Relaxed structures: ZnSnSb2

In ZnSnSb2, one Sn atom in 8 was replaced by Fe, Cu or Ta. All runs used one cell of 32 atoms, in which the atoms and the lattice relaxed.

ZnSnSb2 (I-42d), relaxed in r2SCAN+D3(BJ)-ATM:
{"group": "I-42d", "cell": {"a": 6.293, "c": 12.572}, "sites": [["Sb", "8d", 0.224, 0.25, 0.125], ["Sn", "4b", 0, 0, 0.5], ["Zn", "4a", 0, 0, 0]]}

Fe substituting for Sn in ZnSnSb2 (I-42d), 1 in 8, spin-polarized, relaxed in r2SCAN:
{"group": "I-4", "cell": {"a": 8.882, "c": 25.126}, "sites": [["Fe", "2d", 0, 0.5, 0.75], ["Sb", "8g", 0.0128, 0.254, 0.8075], ["Sb", "8g", 0.0129, 0.2352, 0.3122], ["Sb", "8g", 0.013, 0.7382, 0.0639], ["Sb", "8g", 0.0138, 0.7359, 0.5628], ["Sn", "2a", 0, 0, 0], ["Sn", "2b", 0, 0, 0.5], ["Sn", "2c", 0, 0.5, 0.25], ["Sn", "8g", 0.2452, 0.7487, 0.8732], ["Zn", "4e", 0, 0, 0.2479], ["Zn", "4f", 0, 0.5, 0.001], ["Zn", "8g", 0.245, 0.2498, 0.8732]]}

Fe substituting for Sn in ZnSnSb2 (I-42d), 1 in 8, spin-polarized, relaxed in PBEsol:
{"group": "I-4", "cell": {"a": 8.834, "c": 24.789}, "sites": [["Fe", "2d", 0, 0.5, 0.75], ["Sb", "8g", 0.0138, 0.7335, 0.5626], ["Sb", "8g", 0.0139, 0.7388, 0.0651], ["Sb", "8g", 0.0143, 0.2337, 0.3123], ["Sb", "8g", 0.0152, 0.2599, 0.8037], ["Sn", "2a", 0, 0, 0], ["Sn", "2b", 0, 0, 0.5], ["Sn", "2c", 0, 0.5, 0.25], ["Sn", "8g", 0.242, 0.748, 0.872], ["Zn", "4e", 0, 0, 0.2474], ["Zn", "4f", 0, 0.5, 0.0023], ["Zn", "8g", 0.2422, 0.2514, 0.8727]]}

Cu substituting for Sn in ZnSnSb2 (I-42d), 1 in 8, relaxed in r2SCAN:
{"group": "I-4", "cell": {"a": 8.878, "c": 24.937}, "sites": [["Cu", "2d", 0, 0.5, 0.75], ["Sb", "8g", 0.0122, 0.2341, 0.3121], ["Sb", "8g", 0.0127, 0.7353, 0.5632], ["Sb", "8g", 0.0134, 0.7387, 0.0646], ["Sb", "8g", 0.0151, 0.2586, 0.8048], ["Sn", "2a", 0, 0, 0], ["Sn", "2b", 0, 0, 0.5], ["Sn", "2c", 0, 0.5, 0.25], ["Sn", "8g", 0.2408, 0.7494, 0.8718], ["Zn", "4e", 0, 0, 0.2463], ["Zn", "4f", 0, 0.5, 0.0014], ["Zn", "8g", 0.2434, 0.2509, 0.8723]]}

Cu substituting for Sn in ZnSnSb2 (I-42d), 1 in 8, relaxed in PBEsol:
{"group": "I-4", "cell": {"a": 8.827, "c": 24.769}, "sites": [["Cu", "2d", 0, 0.5, 0.75], ["Sb", "8g", 0.0131, 0.2324, 0.312], ["Sb", "8g", 0.0138, 0.7344, 0.5634], ["Sb", "8g", 0.0142, 0.7374, 0.0646], ["Sb", "8g", 0.0163, 0.2597, 0.8043], ["Sn", "2a", 0, 0, 0], ["Sn", "2b", 0, 0, 0.5], ["Sn", "2c", 0, 0.5, 0.25], ["Sn", "8g", 0.2403, 0.7495, 0.8716], ["Zn", "4e", 0, 0, 0.2456], ["Zn", "4f", 0, 0.5, 0.0013], ["Zn", "8g", 0.2432, 0.2503, 0.8722]]}

Ta substituting for Sn in ZnSnSb2 (I-42d), 1 in 8, spin-polarized, relaxed in r2SCAN:
{"group": "I-4", "cell": {"a": 8.919, "c": 25.244}, "sites": [["Sb", "8g", 0.0106, 0.2481, 0.8102], ["Sb", "8g", 0.0131, 0.7371, 0.5626], ["Sb", "8g", 0.0134, 0.737, 0.0626], ["Sb", "8g", 0.0148, 0.2368, 0.3123], ["Sn", "2a", 0, 0, 0], ["Sn", "2b", 0, 0, 0.5], ["Sn", "2c", 0, 0.5, 0.25], ["Sn", "8g", 0.2492, 0.7497, 0.3746], ["Ta", "2d", 0, 0.5, 0.75], ["Zn", "4e", 0, 0, 0.2495], ["Zn", "4f", 0, 0.5, 0.5002], ["Zn", "8g", 0.2477, 0.249, 0.8747]]}

Ta substituting for Sn in ZnSnSb2 (I-42d), 1 in 8, spin-polarized, relaxed in PBEsol:
{"group": "I-4", "cell": {"a": 8.872, "c": 25.056}, "sites": [["Sb", "8g", 0.0122, 0.2484, 0.8095], ["Sb", "8g", 0.0141, 0.7361, 0.0628], ["Sb", "8g", 0.0145, 0.7359, 0.5626], ["Sb", "8g", 0.0158, 0.2357, 0.3122], ["Sn", "2a", 0, 0, 0], ["Sn", "2b", 0, 0, 0.5], ["Sn", "2c", 0, 0.5, 0.25], ["Sn", "8g", 0.2496, 0.7503, 0.3744], ["Ta", "2d", 0, 0.5, 0.75], ["Zn", "4e", 0, 0, 0.2494], ["Zn", "4f", 0, 0.5, 0.5001], ["Zn", "8g", 0.2475, 0.2488, 0.8747]]}

Ta substituting for Sn in ZnSnSb2 (I-42d), 1 in 8, spin-polarized, relaxed in r2SCAN+D3(BJ)-ATM:
{"group": "I-4", "cell": {"a": 8.877, "c": 25.128}, "sites": [["Sb", "8g", 0.0107, 0.2477, 0.8103], ["Sb", "8g", 0.0133, 0.7369, 0.5627], ["Sb", "8g", 0.0137, 0.7367, 0.0625], ["Sb", "8g", 0.0151, 0.2366, 0.3122], ["Sn", "2a", 0, 0, 0], ["Sn", "2b", 0, 0, 0.5], ["Sn", "2c", 0, 0.5, 0.25], ["Sn", "8g", 0.249, 0.7495, 0.3746], ["Ta", "2d", 0, 0.5, 0.75], ["Zn", "4e", 0, 0, 0.2494], ["Zn", "4f", 0, 0.5, 0.5003], ["Zn", "8g", 0.2477, 0.2489, 0.8747]]}
